Computed properties of PbMg3Se2Te2 (Cm)

PbMg3Se2Te2 was derived from PbCd3Se2Te2 (Cm; itself made from CdSe by substitution) by replacing Cd by Mg.

VASP relaxed the cell in PBEsol, with PBE PAW potentials (Mg, Se, Te, Pb_d), a 450 eV cutoff, Gaussian smearing of 0.02 eV. That geometry also served for the hybrid HSE06@PBE (GPAW) and GLLB-SC (GPAW). A copy was also relaxed with the machine-learned potential MACE-MPA-0.

Computing times, on virtual CPUs of a shared server
Method | k-points | One run
PBEsol (VASP) | 6×4×6 | not given
GLLB-SC (GPAW) | 6×4×6 | 7.3 min on 2 CPUs
HSE06@PBE (GPAW) | 4×2×4 | 7.6 min on 4 CPUs
MACE-MPA-0 | n/a | under 1 s on 1 CPU
One run is the wall time to compute the 8-atom cell from scratch, at fixed geometry with those k-points, plus any analysis of its bands, orbitals and charges, which differs between methods.

The HSE06@PBE k-mesh misses a band edge, which was reached by a step of 0.29 eV along the PBEsol bands. Spin-orbit coupling is left out of the properties listed below, though the crystal holds Pb and Te. In PBEsol, the conduction edge lies off the points of symmetry and was only roughly located, which at times puts the electron mass 10% or more off. In PBEsol, the valence edge lies off the points of symmetry and was only roughly located, which at times puts the hole mass 10% or more off.

The crystal is monoclinic (Cm). Its primitive cell in extended XYZ format, in Å:
8
Lattice="0 4.3814 0 -2.8481 0 6.9137 7.8325 -2.1907 0.735" pbc="T T T"
Se 6.002 2.191 2.087
Se 0.532 0 6.704
Mg 3.653 2.191 1.089
Mg 2.137 0 4.696
Mg 7.257 0 1.671
Te 1.522 2.191 2.995
Te 4.711 0 5.792
Pb -1.228 0 4.215

Property | Method and value
Band gap (eV) | PBEsol gives 1.60, HSE06@PBE gives 2.27, GLLB-SC gives 3.03
Formation energy (eV/atom) | PBEsol gives −0.801, MACE-MPA-0 gives −0.864
Volume per atom (Å³) | PBEsol gives 30.80, MACE-MPA-0 gives 32.66
Bulk modulus (GPa) | MACE-MPA-0 gives 30
Harmonic-mean electron mass (m_e) | PBEsol gives 0.250, GLLB-SC gives 0.308
Harmonic-mean hole mass (m_e) | PBEsol gives 0.67, GLLB-SC gives 0.73

In PBEsol the gap is indirect; the valence edge is mainly Se p and Te p.

At 0 K, MACE-MPA-0 finds no imaginary vibration in a supercell of 16 atoms.